Relaxed structures: LiGaGe

In LiGaGe, every Ga atom was replaced by Zn, Ag or Au. Each began in the structure of LiGaGe, and the atoms and the lattice relaxed within its symmetry.

LiGaGe (P63mc), relaxed in PBE+D3(BJ) (GPAW):
{"group": "P6_3mc", "cell": {"a": 4.182, "c": 6.75}, "sites": [["Ga", "2b", "1/3", "2/3", 0.0549], ["Ge", "2b", "1/3", "2/3", 0.4406], ["Li", "2a", 0, 0, 0.2545]]}

LiGaGe (P63mc), relaxed in LDA (SIESTA):
{"group": "P6_3mc", "cell": {"a": 4.139, "c": 6.685}, "sites": [["Ga", "2b", "1/3", "2/3", 0.0555], ["Ge", "2b", "1/3", "2/3", 0.4409], ["Li", "2a", 0, 0, 0.2536]]}

LiZnGe (P63mc), relaxed in PBE+D3(BJ) (GPAW):
{"group": "P6_3mc", "cell": {"a": 4.245, "c": 6.03}, "sites": [["Ge", "2b", "1/3", "2/3", 0.4772], ["Li", "2a", 0, 0, 0.2469], ["Zn", "2b", "1/3", "2/3", 0.0259]]}

LiZnGe (P63mc), relaxed in r2SCAN (our DFT code):
{"group": "P6_3mc", "cell": {"a": 4.232, "c": 6.279}, "sites": [["Ge", "2b", "1/3", "2/3", 0.4641], ["Li", "2a", 0, 0, 0.2462], ["Zn", "2b", "1/3", "2/3", 0.0396]]}

LiZnGe (P63mc), relaxed in LDA (SIESTA):
{"group": "P6_3mc", "cell": {"a": 4.215, "c": 5.923}, "sites": [["Ge", "2b", "1/3", "2/3", 0.4813], ["Li", "2a", 0, 0, 0.2477], ["Zn", "2b", "1/3", "2/3", 0.021]]}

LiAgGe (P63/mmc), relaxed in PBE+D3(BJ) (GPAW):
{"group": "P6_3/mmc", "cell": {"a": 4.454, "c": 5.688}, "sites": [["Ag", "2d", "1/3", "2/3", 0.75], ["Ge", "2c", "1/3", "2/3", 0.25], ["Li", "2a", 0, 0, 0]]}

LiAgGe (P63/mmc), relaxed in r2SCAN (our DFT code):
{"group": "P6_3/mmc", "cell": {"a": 4.48, "c": 5.803}, "sites": [["Ag", "2d", "1/3", "2/3", 0.75], ["Ge", "2c", "1/3", "2/3", 0.25], ["Li", "2a", 0, 0, 0]]}

LiAgGe (P63/mmc), relaxed in LDA (SIESTA):
{"group": "P6_3/mmc", "cell": {"a": 4.435, "c": 5.635}, "sites": [["Ag", "2d", "1/3", "2/3", 0.75], ["Ge", "2c", "1/3", "2/3", 0.25], ["Li", "2a", 0, 0, 0]]}

LiAuGe (P63/mmc), relaxed in PBE+D3(BJ) (GPAW):
{"group": "P6_3/mmc", "cell": {"a": 4.428, "c": 5.754}, "sites": [["Au", "2d", "1/3", "2/3", 0.75], ["Ge", "2c", "1/3", "2/3", 0.25], ["Li", "2a", 0, 0, 0]]}

LiAuGe (P63/mmc), relaxed in r2SCAN (our DFT code):
{"group": "P6_3/mmc", "cell": {"a": 4.416, "c": 5.901}, "sites": [["Au", "2d", "1/3", "2/3", 0.75], ["Ge", "2c", "1/3", "2/3", 0.25], ["Li", "2a", 0, 0, 0]]}

LiAuGe (P63/mmc), relaxed in LDA (SIESTA):
{"group": "P6_3/mmc", "cell": {"a": 4.417, "c": 5.656}, "sites": [["Au", "2d", "1/3", "2/3", 0.75], ["Ge", "2c", "1/3", "2/3", 0.25], ["Li", "2a", 0, 0, 0]]}

LiAgGe (P63mc), held on the lattice of LiGaGe, relaxed in PBEsol (our DFT code):
{"group": "P6_3mc", "cell": {"a": 4.171, "c": 6.736}, "sites": [["Ag", "2b", "1/3", "2/3", 0.0495], ["Ge", "2b", "1/3", "2/3", 0.4493], ["Li", "2a", 0, 0, 0.2511]]}

LiAgGe (P63mc), held on the lattice of LiGaGe, relaxed in PBE+D3(BJ) (GPAW):
{"group": "P6_3mc", "cell": {"a": 4.182, "c": 6.75}, "sites": [["Ag", "2b", "1/3", "2/3", 0.0502], ["Ge", "2b", "1/3", "2/3", 0.4488], ["Li", "2a", 0, 0, 0.2511]]}

LiAgGe (P63mc), held on the lattice of LiGaGe, relaxed in r2SCAN (our DFT code):
{"group": "P6_3mc", "cell": {"a": 4.171, "c": 6.792}, "sites": [["Ag", "2b", "1/3", "2/3", 0.0516], ["Ge", "2b", "1/3", "2/3", 0.447], ["Li", "2a", 0, 0, 0.2514]]}

LiAgGe (P63mc), held on the lattice of LiGaGe, relaxed in LDA (SIESTA):
{"group": "P6_3mc", "cell": {"a": 4.139, "c": 6.685}, "sites": [["Ag", "2b", "1/3", "2/3", 0.0507], ["Ge", "2b", "1/3", "2/3", 0.4492], ["Li", "2a", 0, 0, 0.2501]]}
